Relaxed structures: PtZn3

Films of PtZn3 with (100) faces were cut to different thicknesses. Each has the bulk's composition, and bare surfaces. Indices refer to the conventional cell of the ordered crystal (Pmmn). On the hexagonal axes of the simpler crystal in which Zn and Pt aren't told apart, (100) is of the type {0001}. The in-plane lattice was held at the bulk's, and all atoms relaxed.

PtZn3 (Pmmn), relaxed in PBEsol:
{"group": "Pmmn", "origin": 2, "cell": {"a": 4.357, "b": 5.308, "c": 4.785}, "sites": [["Pt", "2a", 0.25, 0.25, 0.1747], ["Zn", "2b", 0.25, 0.75, 0.141], ["Zn", "4e", 0.25, 0.0053, 0.6633]]}

The (100) surface of PtZn3 (Pmmn), 4.4 Å film, relaxed in r2SCAN:
8
Lattice="5.3332 0 0 0 4.8115 0 0 0 15.1774" pbc="T T F"
Zn 0 0.843 6.358
Zn 1.403 3.124 6.405
Zn 3.93 3.124 6.405
Pt 2.667 0.719 6.746
Pt 0 4.092 8.432
Zn 1.264 1.688 8.772
Zn 4.069 1.688 8.772
Zn 2.667 3.969 8.82

The (100) surface of PtZn3 (Pmmn), 4.4 Å film, relaxed in PBEsol:
8
Lattice="5.3078 0 0 0 4.7846 0 0 0 15.1774" pbc="T T F"
Zn 0 0.834 6.355
Zn 1.396 3.107 6.413
Zn 3.912 3.107 6.413
Pt 2.654 0.716 6.743
Pt 0 4.068 8.435
Zn 1.258 1.677 8.764
Zn 4.05 1.677 8.764
Zn 2.654 3.95 8.822

The (100) surface of PtZn3 (Pmmn), 6.5 Å film, relaxed in r2SCAN:
12
Lattice="5.3332 0 0 0 4.8115 0 0 0 17.3547" pbc="T T F"
Zn 0 0.763 6.377
Zn 1.365 3.181 6.402
Zn 3.968 3.181 6.402
Pt 2.667 0.799 6.599
Zn 1.286 1.624 8.677
Zn 4.047 1.624 8.677
Pt 0 3.984 8.677
Zn 2.667 4.068 8.677
Pt 2.667 0.799 10.756
Zn 0 0.763 10.978
Zn 1.365 3.181 10.953
Zn 3.968 3.181 10.953

The (100) surface of PtZn3 (Pmmn), 6.5 Å film, relaxed in PBEsol:
12
Lattice="5.3078 0 0 0 4.7846 0 0 0 17.3547" pbc="T T F"
Zn 0 0.761 6.388
Zn 1.358 3.163 6.413
Zn 3.949 3.163 6.413
Pt 2.654 0.79 6.603
Zn 1.282 1.617 8.677
Zn 4.026 1.617 8.677
Pt 0 3.972 8.677
Zn 2.654 4.035 8.677
Pt 2.654 0.79 10.751
Zn 1.358 3.163 10.942
Zn 3.949 3.163 10.942
Zn 0 0.761 10.967

The (100) surface of PtZn3 (Pmmn), 8.7 Å film, relaxed in r2SCAN:
16
Lattice="5.3332 0 0 0 4.8115 0 0 0 19.5321" pbc="T T F"
Zn 0 0.753 6.347
Zn 1.374 3.155 6.381
Zn 3.959 3.155 6.381
Pt 2.667 0.8 6.632
Pt 0 3.995 8.613
Zn 1.302 1.623 8.699
Zn 4.031 1.623 8.699
Zn 2.667 4.107 8.707
Zn 0 0.704 10.825
Zn 1.365 3.189 10.833
Zn 3.968 3.189 10.833
Pt 2.667 0.816 10.919
Pt 0 4.011 12.9
Zn 1.292 1.657 13.151
Zn 4.041 1.657 13.151
Zn 2.667 4.058 13.185

The (100) surface of PtZn3 (Pmmn), 8.7 Å film, relaxed in PBEsol:
16
Lattice="5.3078 0 0 0 4.7846 0 0 0 19.5321" pbc="T T F"
Zn 0 0.757 6.36
Zn 1.37 3.133 6.398
Zn 3.938 3.133 6.398
Pt 2.654 0.783 6.642
Pt 0 3.98 8.601
Zn 1.299 1.614 8.705
Zn 4.009 1.614 8.705
Zn 2.654 4.077 8.719
Zn 0 0.708 10.813
Zn 1.355 3.17 10.827
Zn 3.953 3.17 10.827
Pt 2.654 0.805 10.931
Pt 0 4.001 12.89
Zn 1.284 1.651 13.134
Zn 4.024 1.651 13.134
Zn 2.654 4.027 13.172
